Hexagonal Ir3Ni3Ge2Si from first principles

This crystal was built from Pd3Ni3Ge2Si (P-62m) by replacing Pd by Ir.

r2SCAN: meta-GGA DFT (our DFT code), gave the structure
HSE06: hybrid DFT (our DFT code), at the r2SCAN geometry
PBEsol: plane-wave DFT (our DFT code), relaxed for itself
HISS+SOC: hybrid DFT (our DFT code), at the r2SCAN geometry

Computing times, on virtual CPUs of a shared AMD EPYC server
Method | k-points | One run
r2SCAN (our DFT code) | 6×6×9 | 69 s on 1 CPU
PBEsol (our DFT code) | 6×6×9 | 40 s on 1 CPU
SCAN (GPAW) | 6×6×9 | not given
HSE06 (our DFT code) | 6×6×9 | 63 s on 6 CPUs
HISS+SOC (our DFT code) | 6×6×9 | 5.6 min on 16 CPUs
PBEsol+DMFT (w2dynamics) | 12×8×8 | not given
One run is the wall time to compute the 9-atom cell from scratch, at fixed geometry with those k-points, plus any analysis of its bands, orbitals and charges, which differs between methods. DMFT's k-points and times are for primitive cells, which can have fewer atoms, and one run covers its bands and all the iterations of its loop.

The properties listed below are for a state with no moment on Ni. HSE06 tends to make a metal's bands too wide and its moments too large, so a GGA is often nearer to measurement. HISS+SOC tends to make a metal's bands too wide and its moments too large, so a GGA is often nearer to measurement. HISS is a doubly range-separated hybrid on PBE, with exact exchange only at middle range. The density of states is a broadened average over interpolated bands, and can be 20% or more from the value at the Fermi level itself.

The crystal is hexagonal (P-62m). Its primitive cell in extended XYZ format, in Å:
9
Lattice="5.9868 0 0 -2.9934 5.1847 0 0 0 3.6951" pbc="T T T"
Si 0 0 1.848
Ni 1.461 0 0
Ni 2.263 3.919 0
Ni -0.731 1.266 0
Ge 0 3.456 0
Ge 2.993 1.728 0
Ir 3.604 0 1.848
Ir 1.192 2.064 1.848
Ir -1.802 3.121 1.848

Property | Method and value
Formation energy (eV/atom) | r2SCAN gives −0.281, PBEsol gives −0.326
Volume per atom (Å³) | r2SCAN gives 12.74, PBEsol gives 12.63
Bulk modulus (GPa) | PBEsol gives 244
Density of states at E_F (states/eV per atom) | r2SCAN gives 0.54, HSE06 gives 0.38, PBEsol gives 0.56, HISS+SOC gives 0.35
Shear modulus (GPa) | PBEsol gives 64
Debye temperature from elasticity (K) | PBEsol gives 313
Highest phonon at Γ (cm⁻¹) | PBEsol gives 393

It has no band gap in r2SCAN, and the states at the Fermi level are mainly Ir d and Ni d. It has none in HSE06 or HISS+SOC either. Dynamical mean-field theory (PBEsol+DMFT in w2dynamics; U = 8.5 eV and J = 0.93 eV on Ni d) describes the paramagnet at 600 K. Such results depend on U and J. The paramagnet is a Fermi liquid. It has a mass enhancement of 1.1 and no large unscreened d moment.

At 0 K, PBEsol finds an imaginary vibration in a supercell of 144 atoms, which may only come from too few k-points.